Relaxed structures: Ta2W2MoSi10

In Ta2W2MoSi10, one Ta atom in 6 (site 1 of 2) was replaced by V or Sn. All runs used one cell of 45 atoms, in which the atoms and the lattice relaxed.

Ta2W2MoSi10 (Fmm2), relaxed in r2SCAN:
{"group": "Fmm2", "cell": {"a": 4.581, "b": 7.932, "c": 22.834}, "sites": [["Mo", "4a", 0, 0, 0.3987], ["Si", "8c", 0, 0.1654, 0.3003], ["Si", "8c", 0, 0.1657, 0.8992], ["Si", "8c", 0, 0.166, 0.7009], ["Si", "8c", 0, 0.1667, 0.4987], ["Si", "8c", 0, 0.1668, 0.1009], ["Ta", "4a", 0, 0, 0.6002], ["Ta", "4a", 0, 0, 0], ["W", "4a", 0, 0, 0.201], ["W", "4a", 0, 0, 0.8]]}

Ta2W2MoSi10 (Fmm2), relaxed in PBEsol:
{"group": "Fmm2", "cell": {"a": 4.564, "b": 7.939, "c": 22.76}, "sites": [["Mo", "4a", 0, 0, 0.3987], ["Si", "8c", 0, 0.1657, 0.3003], ["Si", "8c", 0, 0.1659, 0.8993], ["Si", "8c", 0, 0.1663, 0.7008], ["Si", "8c", 0, 0.1668, 0.4988], ["Si", "8c", 0, 0.167, 0.1008], ["Ta", "4a", 0, 0, 0.6003], ["Ta", "4a", 0, 0, 0.9999], ["W", "4a", 0, 0, 0.201], ["W", "4a", 0, 0, 0.8]]}

Ta2W2MoSi10 (Fmm2), relaxed in HSE06:
{"group": "Fmm2", "cell": {"a": 4.574, "b": 7.927, "c": 22.791}, "sites": [["Mo", "4a", 0, 0, 0.3988], ["Si", "8c", 0, 0.165, 0.3004], ["Si", "8c", 0, 0.1653, 0.8991], ["Si", "8c", 0, 0.1658, 0.701], ["Si", "8c", 0, 0.1665, 0.4985], ["Si", "8c", 0, 0.1668, 0.1011], ["Ta", "4a", 0, 0, 0.0001], ["Ta", "4a", 0, 0, 0.6001], ["W", "4a", 0, 0, 0.2009], ["W", "4a", 0, 0, 0.8]]}

V substituting for Ta (site 1 of 2) in Ta2W2MoSi10 (Fmm2), 1 in 6, relaxed in r2SCAN:
{"group": "Fmm2", "cell": {"a": 7.908, "b": 13.698, "c": 22.777}, "sites": [["Mo", "4a", 0, 0, 0.3994], ["Mo", "8c", 0, 0.1666, 0.8988], ["Si", "8d", 0.1632, 0, 0.9013], ["Si", "8d", 0.1645, 0, 0.0985], ["Si", "8d", 0.1657, 0, 0.3006], ["Si", "8d", 0.1665, 0, 0.7006], ["Si", "8d", 0.1709, 0, 0.4989], ["Si", "16e", 0.1643, 0.1632, 0.9986], ["Si", "16e", 0.1656, 0.1665, 0.8003], ["Si", "16e", 0.1661, 0.1666, 0.2008], ["Si", "16e", 0.1661, 0.1667, 0.3994], ["Si", "16e", 0.1672, 0.1667, 0.601], ["Ta", "4a", 0, 0, 0.5996], ["Ta", "8c", 0, 0.1668, 0.5001], ["Ta", "8c", 0, 0.1669, 0.1001], ["V", "4a", 0, 0, 0.9996], ["W", "4a", 0, 0, 0.2006], ["W", "4a", 0, 0, 0.8002], ["W", "8c", 0, 0.1665, 0.7009], ["W", "8c", 0, 0.1666, 0.3001]]}

V substituting for Ta (site 1 of 2) in Ta2W2MoSi10 (Fmm2), 1 in 6, relaxed in PBEsol:
{"group": "Fmm2", "cell": {"a": 7.915, "b": 13.651, "c": 22.704}, "sites": [["Mo", "4a", 0, 0, 0.3994], ["Mo", "8c", 0, 0.1666, 0.8989], ["Si", "8d", 0.1634, 0, 0.9014], ["Si", "8d", 0.1647, 0, 0.0984], ["Si", "8d", 0.166, 0, 0.3006], ["Si", "8d", 0.1668, 0, 0.7005], ["Si", "8d", 0.1709, 0, 0.4989], ["Si", "16e", 0.1644, 0.1634, 0.9987], ["Si", "16e", 0.1658, 0.1665, 0.8004], ["Si", "16e", 0.1663, 0.1666, 0.2008], ["Si", "16e", 0.1664, 0.1667, 0.3995], ["Si", "16e", 0.1674, 0.1667, 0.6008], ["Ta", "4a", 0, 0, 0.5997], ["Ta", "8c", 0, 0.1667, 0.5], ["Ta", "8c", 0, 0.1668, 0.1002], ["V", "4a", 0, 0, 0.9996], ["W", "4a", 0, 0, 0.2006], ["W", "4a", 0, 0, 0.8002], ["W", "8c", 0, 0.1665, 0.701], ["W", "8c", 0, 0.1666, 0.3001]]}

V substituting for Ta (site 1 of 2) in Ta2W2MoSi10 (Fmm2), 1 in 6, relaxed in HSE06:
{"group": "Fmm2", "cell": {"a": 7.901, "b": 13.676, "c": 22.732}, "sites": [["Mo", "4a", 0, 0, 0.3995], ["Mo", "8c", 0, 0.1667, 0.8988], ["Si", "8d", 0.1625, 0, 0.9014], ["Si", "8d", 0.1639, 0, 0.0982], ["Si", "8d", 0.1653, 0, 0.3007], ["Si", "8d", 0.1664, 0, 0.7008], ["Si", "8d", 0.1706, 0, 0.4987], ["Si", "16e", 0.1638, 0.1627, 0.9984], ["Si", "16e", 0.1652, 0.1664, 0.8005], ["Si", "16e", 0.1657, 0.1668, 0.3993], ["Si", "16e", 0.1659, 0.1667, 0.201], ["Si", "16e", 0.1673, 0.1667, 0.6011], ["Ta", "4a", 0, 0, 0.5994], ["Ta", "8c", 0, 0.1669, 0.5003], ["Ta", "8c", 0, 0.1671, 0.1001], ["V", "4a", 0, 0, 0.9996], ["W", "4a", 0, 0, 0.2004], ["W", "4a", 0, 0, 0.8002], ["W", "8c", 0, 0.1665, 0.7009], ["W", "8c", 0, 0.1666, 0.3001]]}

Sn substituting for Ta (site 1 of 2) in Ta2W2MoSi10 (Fmm2), 1 in 6, relaxed in r2SCAN:
{"group": "Fmm2", "cell": {"a": 7.912, "b": 13.833, "c": 23.046}, "sites": [["Mo", "4a", 0, 0, 0.3986], ["Mo", "8c", 0, 0.1672, 0.8973], ["Si", "8d", 0.1553, 0, 0.4979], ["Si", "8d", 0.1626, 0, 0.702], ["Si", "8d", 0.1641, 0, 0.8953], ["Si", "8d", 0.1647, 0, 0.3003], ["Si", "8d", 0.1737, 0, 0.1101], ["Si", "16e", 0.1652, 0.1672, 0.7994], ["Si", "16e", 0.1657, 0.1672, 0.2008], ["Si", "16e", 0.166, 0.1669, 0.6008], ["Si", "16e", 0.1671, 0.1664, 0.3982], ["Si", "16e", 0.1677, 0.1745, 0.9975], ["Sn", "4a", 0, 0, 0.0084], ["Ta", "4a", 0, 0, 0.6001], ["Ta", "8c", 0, 0.1644, 0.4983], ["Ta", "8c", 0, 0.1649, 0.0996], ["W", "4a", 0, 0, 0.203], ["W", "4a", 0, 0, 0.7992], ["W", "8c", 0, 0.167, 0.3001], ["W", "8c", 0, 0.1675, 0.701]]}

Sn substituting for Ta (site 1 of 2) in Ta2W2MoSi10 (Fmm2), 1 in 6, relaxed in PBEsol:
{"group": "Fmm2", "cell": {"a": 7.923, "b": 13.777, "c": 22.96}, "sites": [["Mo", "4a", 0, 0, 0.3986], ["Mo", "8c", 0, 0.1671, 0.8974], ["Si", "8d", 0.1557, 0, 0.4981], ["Si", "8d", 0.1627, 0, 0.7021], ["Si", "8d", 0.1649, 0, 0.3003], ["Si", "8d", 0.1649, 0, 0.8957], ["Si", "8d", 0.1744, 0, 0.1098], ["Si", "16e", 0.1655, 0.1671, 0.7994], ["Si", "16e", 0.166, 0.1671, 0.2007], ["Si", "16e", 0.1662, 0.167, 0.6006], ["Si", "16e", 0.1672, 0.1664, 0.3982], ["Si", "16e", 0.1683, 0.174, 0.9976], ["Sn", "4a", 0, 0, 0.0082], ["Ta", "4a", 0, 0, 0.6001], ["Ta", "8c", 0, 0.1647, 0.4983], ["Ta", "8c", 0, 0.1648, 0.0996], ["W", "4a", 0, 0, 0.203], ["W", "4a", 0, 0, 0.7994], ["W", "8c", 0, 0.1671, 0.3001], ["W", "8c", 0, 0.1675, 0.7009]]}

Sn substituting for Ta (site 1 of 2) in Ta2W2MoSi10 (Fmm2), 1 in 6, relaxed in HSE06:
{"group": "Fmm2", "cell": {"a": 7.905, "b": 13.808, "c": 22.996}, "sites": [["Mo", "4a", 0, 0, 0.3986], ["Mo", "8c", 0, 0.1669, 0.8973], ["Si", "8d", 0.1556, 0, 0.4977], ["Si", "8d", 0.1622, 0, 0.7022], ["Si", "8d", 0.1637, 0, 0.8955], ["Si", "8d", 0.1643, 0, 0.3004], ["Si", "8d", 0.1742, 0, 0.1103], ["Si", "16e", 0.1648, 0.1671, 0.7994], ["Si", "16e", 0.1655, 0.1672, 0.2009], ["Si", "16e", 0.1658, 0.1669, 0.6008], ["Si", "16e", 0.1668, 0.1664, 0.3981], ["Si", "16e", 0.1675, 0.1744, 0.9973], ["Sn", "4a", 0, 0, 0.009], ["Ta", "4a", 0, 0, 0.6], ["Ta", "8c", 0, 0.1644, 0.4982], ["Ta", "8c", 0, 0.1646, 0.0993], ["W", "4a", 0, 0, 0.203], ["W", "4a", 0, 0, 0.7993], ["W", "8c", 0, 0.167, 0.3002], ["W", "8c", 0, 0.1676, 0.701]]}
